Crystal record: Pb8Cd2TeS3Se6 (Pm)

This crystal was built from Pb4SnS2Se3 (R3m; itself made from Pb4SnS4Te by substitution) by replacing Sn by Cd, then replacing 25% of the S by Te in an ordered pattern.

Method
VASP relaxed the cell in PBEsol, with PBE PAW potentials (S, Se, Cd, Te, Pb_d), a 450 eV cutoff, Gaussian smearing of 0.02 eV. That geometry also served for the hybrid HSE06 (VASP).

Computing times, on virtual CPUs of a shared Intel Xeon server
Method | k-points | One run
PBEsol (VASP) | 5×3×1 | 7.4 min on 1 CPU
r2SCAN (VASP) | 5×3×1 | 5.2 min on 2 CPUs
HSE06 (VASP) | 3×2×1 | 3.6 min on 16 CPUs
One run is the wall time to compute the 20-atom cell from scratch, at fixed geometry with those k-points, plus any analysis of its bands, orbitals and charges, which differs between methods.

A machine-learned potential finds that this structure, once disturbed, distorts and gains at least 25 meV per atom. Spin-orbit coupling is left out of the properties listed below, though the crystal holds Pb and Te. The formation energy's elemental references include the S8 molecule.

Structure
The crystal is monoclinic (Pm). Its primitive cell in fractional coordinates:
a, b, c = 4.236, 7.313, 17.435 Å; α, β, γ = 98.13°, 90°, 90°
Te 0 0.3011 0.908
S 0.5 0.8012 0.9094
S 0 0.0992 0.2858
S 0.5 0.5944 0.2873
Se 0 0.8964 0.6918
Se 0.5 0.4025 0.7028
Se 0.5 0.9981 0.49
Se 0 0.4964 0.4869
Se 0 0.7064 0.1257
Se 0.5 0.2034 0.116
Cd 0.5 0.9072 0.2075
Cd 0 0.3957 0.2049
Pb 0 0.9888 0.0122
Pb 0.5 0.5217 0.0178
Pb 0.5 0.0878 0.797
Pb 0 0.6193 0.806
Pb 0 0.2005 0.5941
Pb 0.5 0.6926 0.5901
Pb 0 0.7923 0.3836
Pb 0.5 0.2951 0.3833

Properties
Property | Method and value
Band gap (eV) | PBEsol gives 0.32, HSE06 gives 0.81
Formation energy (eV/atom) | PBEsol gives −0.493
Volume per atom (Å³) | PBEsol gives 26.73
Harmonic-mean electron mass (m_e) | PBEsol gives 0.193

In PBEsol the gap is indirect; the valence edge is mainly Se p, Pb s and S p. The machine-learned potential PET-OMat-S has no result, as it relaxes the crystal to another structure.